Relaxed structures: BaSr2Ca4

Films of BaSr2Ca4 with (11-20) faces were cut to different thicknesses. Each has the bulk's composition, and bare surfaces. The in-plane lattice was held at the bulk's, and all atoms relaxed.

The (11-20) surface of BaSr2Ca4 (P3m1), 4.0 Å film, relaxed in r2SCAN:
14
Lattice="23.8369 0 0 0 7.1049 0 0 0 15.0065" pbc="T T F"
Ba 0.156 4.316 6.069
Sr 13.636 2.787 6.302
Sr 6.88 3.733 6.272
Ca 3.506 0.629 6.536
Ca 20.556 0.937 6.619
Ca 10.247 6.821 6.553
Ca 17.123 5.644 6.657
Ca 17.123 2.092 8.349
Ca 20.556 4.489 8.387
Ca 10.247 3.268 8.454
Ca 3.506 4.181 8.471
Sr 6.88 0.18 8.735
Sr 13.636 6.34 8.705
Ba 0.156 0.764 8.938

The (11-20) surface of BaSr2Ca4 (P3m1), 4.0 Å film, relaxed in PBEsol:
14
Lattice="23.0153 0 0 0 6.9507 0 0 0 15.0065" pbc="T T F"
Ba 0.164 4.221 6.097
Sr 13.173 2.701 6.305
Sr 6.618 3.631 6.271
Ca 3.366 0.581 6.509
Ca 9.882 6.655 6.541
Ca 19.875 0.988 6.598
Ca 16.542 5.551 6.628
Ca 16.542 2.075 8.378
Ca 19.875 4.463 8.409
Ca 9.882 3.179 8.465
Ca 3.366 4.056 8.497
Sr 6.618 0.156 8.735
Sr 13.173 6.176 8.702
Ba 0.164 0.746 8.909

The (11-20) surface of BaSr2Ca4 (P3m1), 6.0 Å film, relaxed in r2SCAN:
21
Lattice="23.8369 0 0 0 7.1049 0 0 0 17.013" pbc="T T F"
Ba 0.123 4.408 6.026
Sr 6.855 3.778 6.332
Sr 13.598 2.793 6.352
Ca 3.507 0.753 6.553
Ca 20.356 1.093 6.6
Ca 17.271 5.414 6.639
Ca 10.383 6.618 6.588
Sr 6.94 0.202 8.507
Ba 0.037 0.871 8.507
Ca 17.049 1.943 8.507
Ca 10.238 3.116 8.507
Ca 3.467 4.307 8.507
Ca 20.582 4.597 8.507
Sr 13.816 6.296 8.507
Ca 20.356 1.093 10.413
Ca 17.271 5.414 10.374
Ca 10.383 6.618 10.425
Ca 3.507 0.753 10.46
Sr 13.598 2.793 10.661
Sr 6.855 3.778 10.681
Ba 0.123 4.408 10.987

The (11-20) surface of BaSr2Ca4 (P3m1), 6.0 Å film, relaxed in PBEsol:
21
Lattice="23.0153 0 0 0 6.9507 0 0 0 17.013" pbc="T T F"
Ba 0.106 4.313 6.113
Sr 13.157 2.686 6.385
Sr 6.625 3.684 6.365
Ca 3.37 0.706 6.577
Ca 19.683 1.098 6.619
Ca 10.003 6.528 6.609
Ca 16.666 5.308 6.656
Sr 6.684 0.195 8.507
Ba 0.039 0.847 8.507
Ca 16.481 1.889 8.507
Ca 9.898 3.083 8.507
Ca 3.346 4.186 8.507
Ca 19.867 4.536 8.507
Sr 13.32 6.127 8.507
Ca 3.37 0.706 10.436
Ca 19.683 1.098 10.394
Ca 16.666 5.308 10.357
Ca 10.003 6.528 10.404
Sr 13.157 2.686 10.628
Sr 6.625 3.684 10.648
Ba 0.106 4.313 10.9

The (11-20) surface of BaSr2Ca4 (P3m1), 8.0 Å film, relaxed in r2SCAN:
28
Lattice="23.8369 0 0 0 7.1049 0 0 0 19.0195" pbc="T T F"
Ba 0.037 4.467 5.882
Sr 6.911 3.785 6.239
Sr 13.724 2.612 6.261
Ca 3.511 0.836 6.485
Ca 20.401 0.963 6.549
Ca 17.197 5.445 6.628
Ca 10.313 6.761 6.587
Sr 6.883 0.235 8.521
Ba 0.068 0.916 8.483
Ca 17.165 1.915 8.528
Ca 10.314 3.205 8.504
Ca 3.493 4.385 8.466
Ca 20.454 4.496 8.521
Sr 13.739 6.159 8.524
Ca 20.454 0.943 10.499
Sr 13.739 2.607 10.496
Sr 6.883 3.788 10.499
Ba 0.068 4.469 10.537
Ca 17.165 5.468 10.492
Ca 10.314 6.758 10.516
Ca 3.493 0.832 10.554
Ca 17.197 1.893 12.391
Ca 10.313 3.209 12.433
Ca 3.511 4.388 12.534
Ca 20.401 4.515 12.471
Sr 6.911 0.232 12.78
Sr 13.724 6.164 12.758
Ba 0.037 0.915 13.137

The (11-20) surface of BaSr2Ca4 (P3m1), 8.0 Å film, relaxed in PBEsol:
28
Lattice="23.0153 0 0 0 6.9507 0 0 0 19.0195" pbc="T T F"
Ba 0.043 4.363 6.006
Sr 13.249 2.557 6.326
Sr 6.665 3.689 6.302
Ca 3.372 0.776 6.525
Ca 19.71 1.013 6.584
Ca 9.956 6.619 6.618
Ca 16.616 5.314 6.659
Sr 6.645 0.216 8.547
Ba 0.064 0.891 8.521
Ca 9.956 3.143 8.541
Ca 3.366 4.257 8.51
Ca 16.572 1.862 8.56
Ca 19.758 4.453 8.561
Sr 13.266 6.026 8.551
Ca 3.366 0.781 10.51
Ca 19.758 0.977 10.458
Sr 13.266 2.551 10.468
Sr 6.645 3.692 10.473
Ba 0.064 4.366 10.499
Ca 16.572 5.337 10.46
Ca 9.956 6.618 10.479
Ca 16.616 1.839 12.361
Ca 9.956 3.144 12.402
Ca 19.71 4.488 12.436
Ca 3.372 4.251 12.495
Sr 6.665 0.214 12.717
Sr 13.249 6.032 12.693
Ba 0.043 0.888 13.013

The (11-20) surface of BaSr2Ca4 (P3m1), 10.0 Å film, relaxed in r2SCAN:
35
Lattice="23.8369 0 0 0 7.1049 0 0 0 21.026" pbc="T T F"
Ba 0.08 4.438 5.815
Sr 13.704 3.199 6.207
Sr 6.942 3.4 6.189
Ca 3.494 0.711 6.447
Ca 20.289 1.302 6.504
Ca 17.22 5.777 6.625
Ca 10.352 6.019 6.557
Ba 23.827 0.89 8.322
Ca 3.533 4.252 8.403
Sr 13.766 6.796 8.424
Sr 6.908 6.955 8.404
Ca 17.113 2.286 8.513
Ca 10.327 2.455 8.479
Ca 20.475 4.788 8.469
Ca 3.505 0.701 10.513
Ca 20.33 1.242 10.513
Sr 13.728 3.29 10.513
Sr 6.912 3.405 10.513
Ba 0.126 4.433 10.513
Ca 17.209 5.824 10.513
Ca 10.325 6.013 10.513
Ca 17.113 2.286 12.513
Ca 10.327 2.455 12.547
Ca 3.533 4.252 12.623
Ca 20.475 4.788 12.557
Sr 13.766 6.796 12.602
Sr 6.908 6.955 12.622
Ba 23.827 0.89 12.704
Ca 17.22 5.777 14.401
Ca 20.289 1.302 14.522
Ca 10.352 6.019 14.469
Ca 3.494 0.711 14.579
Sr 13.704 3.199 14.819
Sr 6.942 3.4 14.837
Ba 0.08 4.438 15.211

The (11-20) surface of BaSr2Ca4 (P3m1), 10.0 Å film, relaxed in PBEsol:
35
Lattice="23.0153 0 0 0 6.9507 0 0 0 21.026" pbc="T T F"
Ba 0.086 4.327 5.973
Sr 13.214 3.08 6.294
Sr 6.689 3.368 6.273
Ca 3.356 0.679 6.493
Ca 19.625 1.279 6.565
Ca 9.994 5.964 6.603
Ca 16.628 5.613 6.677
Ba 0.006 0.856 8.402
Ca 9.961 2.449 8.524
Ca 3.402 4.153 8.457
Ca 19.779 4.685 8.521
Sr 13.289 6.61 8.483
Sr 6.659 6.847 8.457
Ca 16.533 2.202 8.556
Ca 3.372 0.681 10.513
Ca 19.659 1.219 10.513
Sr 13.26 3.176 10.513
Sr 6.67 3.372 10.513
Ba 0.112 4.322 10.513
Ca 16.615 5.668 10.513
Ca 9.962 5.927 10.513
Ca 16.533 2.202 12.47
Ca 9.961 2.449 12.502
Ca 19.779 4.685 12.505
Sr 13.289 6.61 12.543
Ba 0.006 0.856 12.624
Ca 3.402 4.153 12.569
Sr 6.659 6.847 12.569
Ca 16.628 5.613 14.349
Ca 9.994 5.964 14.423
Ca 3.356 0.679 14.533
Ca 19.625 1.279 14.461
Sr 13.214 3.08 14.732
Sr 6.689 3.368 14.753
Ba 0.086 4.327 15.053
